Trigonal ZrTa2Se4Te2 from first principles

ZrTa2Se4Te2 was built from ZrPt2Se4Te2 (P3m1; itself made from PtSe2 by substitution) by replacing Pt by Ta.

Structure relaxed by r2SCAN+rVV10 in the program VASP. Also run on that structure: the hybrid HSE06 (VASP). Relaxed separately: rev-vdW-DF2 (VASP).

Computing times, on virtual CPUs of a shared Intel Xeon server
Method | k-points | One run
r2SCAN+rVV10 (VASP) | 10×10×2 | 4 min on 4 CPUs
rev-vdW-DF2 (VASP) | 10×10×2 | 2.8 min on 8 CPUs
r2SCAN-L (VASP) | 10×10×2 | 4.5 min on 1 CPU
HSE06 (VASP) | 10×10×2 | 19 min on 16 CPUs
One run is the wall time to compute the 9-atom cell from scratch, at fixed geometry with those k-points, plus any analysis of its bands, orbitals and charges, which differs between methods. HSE06 (VASP) takes its exact exchange from every second k-point along each axis.

The cell's proportions changed by 23% as it relaxed. HSE06 tends to make a metal's bands too wide and its moments too large, so a GGA is often nearer to measurement. The density of states is a broadened average over interpolated bands, and can be 20% or more from the value at the Fermi level itself.

Property | r2SCAN+rVV10 | HSE06 | rev-vdW-DF2
Formation energy (eV/atom) | −0.907 | n/a | −0.787
Volume per atom (Å³) | 24.90 | n/a | 24.30
Density of states at E_F (states/eV per atom) | 0.55 | 0.42 | 0.58

It has no band gap in r2SCAN+rVV10, and the states at the Fermi level are mainly Ta d. It has none in HSE06 either.

The crystal is trigonal (P3m1). Its primitive cell in extended XYZ format, in Å:
9
Lattice="3.6411 0 0 -1.8206 3.1533 0 0 0 19.5183" pbc="T T T"
Se 0 2.102 1.728
Se 1.821 1.051 11.301
Se 0 2.102 8.295
Se 0 2.102 14.444
Zr 0 0 0.119
Te 1.821 1.051 4.899
Te 1.821 1.051 17.659
Ta 0 0 6.755
Ta 0 0 12.874